Relaxed structures: BaRhIrSn2

The amount of Ag in BaRhIrSn2 was varied, by putting it in place of one Rh atom in cells of 50 and 20 atoms. In each cell the atoms and the lattice relaxed.

BaRhIrSn2 (P4/nmm), relaxed in r2SCAN+SOC:
{"group": "P4/nmm", "origin": 2, "cell": {"a": 4.661, "c": 10.733}, "sites": [["Ba", "2c", 0.25, 0.25, 0.7549], ["Ir", "2c", 0.25, 0.25, 0.3721], ["Rh", "2a", 0.25, 0.75, 0], ["Sn", "2b", 0.25, 0.75, 0.5], ["Sn", "2c", 0.25, 0.25, 0.1216]]}

BaRhIrSn2 (P4/nmm), relaxed in HSE06:
{"group": "P4/nmm", "origin": 2, "cell": {"a": 4.641, "c": 10.701}, "sites": [["Ba", "2c", 0.25, 0.25, 0.7543], ["Ir", "2c", 0.25, 0.25, 0.3713], ["Rh", "2a", 0.25, 0.75, 0], ["Sn", "2b", 0.25, 0.75, 0.5], ["Sn", "2c", 0.25, 0.25, 0.1215]]}

BaRhIrSn2 (P4/nmm), relaxed in HSEsol:
{"group": "P4/nmm", "origin": 2, "cell": {"a": 4.595, "c": 10.616}, "sites": [["Ba", "2c", 0.25, 0.25, 0.7545], ["Ir", "2c", 0.25, 0.25, 0.3709], ["Rh", "2a", 0.25, 0.75, 0], ["Sn", "2b", 0.25, 0.75, 0.5], ["Sn", "2c", 0.25, 0.25, 0.1217]]}

Ag substituting for Rh in BaRhIrSn2 (P4/nmm), 10% Ag, relaxed in r2SCAN:
{"group": "P-4", "cell": {"a": 10.524, "c": 10.614}, "sites": [["Ag", "1a", 0, 0, 0], ["Ba", "2g", 0, 0.5, 0.7558], ["Ba", "4h", 0.1014, 0.7986, 0.2435], ["Ba", "4h", 0.3004, 0.4025, 0.2443], ["Ir", "2g", 0, 0.5, 0.3744], ["Ir", "4h", 0.1, 0.8004, 0.6269], ["Ir", "4h", 0.2997, 0.3995, 0.6254], ["Rh", "1c", 0.5, 0.5, 0], ["Rh", "4h", 0.0998, 0.3037, 0.9993], ["Rh", "4h", 0.2027, 0.5999, 0.0022], ["Sn", "1b", 0, 0, 0.5], ["Sn", "1d", 0.5, 0.5, 0.5], ["Sn", "2g", 0, 0.5, 0.1211], ["Sn", "4h", 0.0995, 0.2995, 0.4997], ["Sn", "4h", 0.1048, 0.7936, 0.8779], ["Sn", "4h", 0.1997, 0.6006, 0.501], ["Sn", "4h", 0.299, 0.4019, 0.8786]]}

Ag substituting for Rh in BaRhIrSn2 (P4/nmm), 10% Ag, relaxed in PBEsol:
{"group": "P-4", "cell": {"a": 10.414, "c": 10.57}, "sites": [["Ag", "1a", 0, 0, 0], ["Ba", "2g", 0, 0.5, 0.7563], ["Ba", "4h", 0.1016, 0.7984, 0.2434], ["Ba", "4h", 0.3002, 0.4024, 0.2441], ["Ir", "2g", 0, 0.5, 0.3738], ["Ir", "4h", 0.0998, 0.8005, 0.6278], ["Ir", "4h", 0.2998, 0.3993, 0.626], ["Rh", "1c", 0.5, 0.5, 0], ["Rh", "4h", 0.1, 0.3039, 0.9992], ["Rh", "4h", 0.2026, 0.5998, 0.0025], ["Sn", "1b", 0, 0, 0.5], ["Sn", "1d", 0.5, 0.5, 0.5], ["Sn", "2g", 0, 0.5, 0.1222], ["Sn", "4h", 0.0996, 0.2993, 0.4996], ["Sn", "4h", 0.1045, 0.7941, 0.8777], ["Sn", "4h", 0.1996, 0.6005, 0.5013], ["Sn", "4h", 0.2992, 0.4022, 0.8776]]}

Ag substituting for Rh in BaRhIrSn2 (P4/nmm), 10% Ag, relaxed in r2SCAN+SOC:
{"group": "P-4", "cell": {"a": 10.513, "c": 10.629}, "sites": [["Ag", "1a", 0, 0, 0], ["Ba", "2g", 0, 0.5, 0.7551], ["Ba", "4h", 0.1013, 0.7985, 0.2441], ["Ba", "4h", 0.3004, 0.4024, 0.2449], ["Ir", "2g", 0, 0.5, 0.3742], ["Ir", "4h", 0.0999, 0.8003, 0.6271], ["Ir", "4h", 0.2999, 0.3995, 0.6257], ["Rh", "1c", 0.5, 0.5, 0], ["Rh", "4h", 0.0998, 0.3033, 0.9994], ["Rh", "4h", 0.2027, 0.5997, 0.0021], ["Sn", "1b", 0, 0, 0.5], ["Sn", "1d", 0.5, 0.5, 0.5], ["Sn", "2g", 0, 0.5, 0.1213], ["Sn", "4h", 0.0997, 0.2995, 0.4997], ["Sn", "4h", 0.1047, 0.7934, 0.8775], ["Sn", "4h", 0.1997, 0.6005, 0.501], ["Sn", "4h", 0.2991, 0.4018, 0.8785]]}

Ag substituting for Rh in BaRhIrSn2 (P4/nmm), 10% Ag, relaxed in HSE06:
{"group": "P-4", "cell": {"a": 10.493, "c": 10.555}, "sites": [["Ag", "1a", 0, 0, 0], ["Ba", "2g", 0, 0.5, 0.7555], ["Ba", "4h", 0.1019, 0.7982, 0.244], ["Ba", "4h", 0.3, 0.4032, 0.2449], ["Ir", "2g", 0, 0.5, 0.3745], ["Ir", "4h", 0.0997, 0.8008, 0.6278], ["Ir", "4h", 0.2996, 0.3992, 0.6254], ["Rh", "1c", 0.5, 0.5, 0], ["Rh", "4h", 0.1001, 0.3048, 0.9992], ["Rh", "4h", 0.2032, 0.6004, 0.0029], ["Sn", "1b", 0, 0, 0.5], ["Sn", "1d", 0.5, 0.5, 0.5], ["Sn", "2g", 0, 0.5, 0.122], ["Sn", "4h", 0.0994, 0.2992, 0.4995], ["Sn", "4h", 0.1054, 0.793, 0.8775], ["Sn", "4h", 0.1995, 0.601, 0.5017], ["Sn", "4h", 0.2988, 0.4029, 0.8777]]}

Ag substituting for Rh in BaRhIrSn2 (P4/nmm), 10% Ag, relaxed in HSEsol:
{"group": "P-4", "cell": {"a": 10.386, "c": 10.473}, "sites": [["Ag", "1a", 0, 0, 0], ["Ba", "2g", 0, 0.5, 0.7558], ["Ba", "4h", 0.1019, 0.7983, 0.2438], ["Ba", "4h", 0.2999, 0.4031, 0.2447], ["Ir", "2g", 0, 0.5, 0.3743], ["Ir", "4h", 0.0996, 0.8009, 0.6282], ["Ir", "4h", 0.2995, 0.3992, 0.6255], ["Rh", "1c", 0.5, 0.5, 0], ["Rh", "4h", 0.1003, 0.3048, 0.9991], ["Rh", "4h", 0.2031, 0.6002, 0.003], ["Sn", "1b", 0, 0, 0.5], ["Sn", "1d", 0.5, 0.5, 0.5], ["Sn", "2g", 0, 0.5, 0.1224], ["Sn", "4h", 0.0993, 0.299, 0.4994], ["Sn", "4h", 0.1052, 0.7933, 0.8778], ["Sn", "4h", 0.1994, 0.6011, 0.5018], ["Sn", "4h", 0.299, 0.4029, 0.8773]]}

Ag substituting for Rh in BaRhIrSn2 (P4/nmm), 25% Ag, relaxed in r2SCAN:
{"group": "I-42m", "cell": {"a": 6.667, "c": 21.366}, "sites": [["Ag", "2a", 0, 0, 0], ["Ba", "8i", 0.2473, 0.2473, 0.1233], ["Ir", "8i", 0.2487, 0.2487, 0.3126], ["Rh", "2b", 0, 0, 0.5], ["Rh", "4c", 0, 0.5, 0], ["Sn", "4d", 0, 0.5, 0.25], ["Sn", "4e", 0, 0, 0.2502], ["Sn", "8i", 0.241, 0.241, 0.4379]]}

Ag substituting for Rh in BaRhIrSn2 (P4/nmm), 25% Ag, relaxed in PBEsol:
{"group": "I-42m", "cell": {"a": 6.585, "c": 21.335}, "sites": [["Ag", "2a", 0, 0, 0], ["Ba", "8i", 0.2477, 0.2477, 0.1235], ["Ir", "8i", 0.2488, 0.2488, 0.3132], ["Rh", "2b", 0, 0, 0.5], ["Rh", "4c", 0, 0.5, 0], ["Sn", "4d", 0, 0.5, 0.25], ["Sn", "4e", 0, 0, 0.25], ["Sn", "8i", 0.2419, 0.2419, 0.4375]]}

Ag substituting for Rh in BaRhIrSn2 (P4/nmm), 25% Ag, relaxed in r2SCAN+SOC:
{"group": "I-42m", "cell": {"a": 6.665, "c": 21.362}, "sites": [["Ag", "2a", 0, 0, 0], ["Ba", "8i", 0.2474, 0.2474, 0.1235], ["Ir", "8i", 0.2488, 0.2488, 0.3127], ["Rh", "2b", 0, 0, 0.5], ["Rh", "4c", 0, 0.5, 0], ["Sn", "4d", 0, 0.5, 0.25], ["Sn", "4e", 0, 0, 0.2502], ["Sn", "8i", 0.2409, 0.2409, 0.4377]]}

Ag substituting for Rh in BaRhIrSn2 (P4/nmm), 25% Ag, relaxed in HSE06:
{"group": "I-42m", "cell": {"a": 6.653, "c": 21.239}, "sites": [["Ag", "2a", 0, 0, 0], ["Ba", "8i", 0.2473, 0.2473, 0.1237], ["Ir", "8i", 0.2488, 0.2488, 0.3128], ["Rh", "2b", 0, 0, 0.5], ["Rh", "4c", 0, 0.5, 0], ["Sn", "4d", 0, 0.5, 0.25], ["Sn", "4e", 0, 0, 0.2503], ["Sn", "8i", 0.2408, 0.2408, 0.4377]]}

Ag substituting for Rh in BaRhIrSn2 (P4/nmm), 25% Ag, relaxed in HSEsol:
{"group": "I-42m", "cell": {"a": 6.576, "c": 21.111}, "sites": [["Ag", "2a", 0, 0, 0], ["Ba", "8i", 0.2476, 0.2476, 0.1237], ["Ir", "8i", 0.2489, 0.2489, 0.3131], ["Rh", "2b", 0, 0, 0.5], ["Rh", "4c", 0, 0.5, 0], ["Sn", "4d", 0, 0.5, 0.25], ["Sn", "4e", 0, 0, 0.2503], ["Sn", "8i", 0.2416, 0.2416, 0.4376]]}
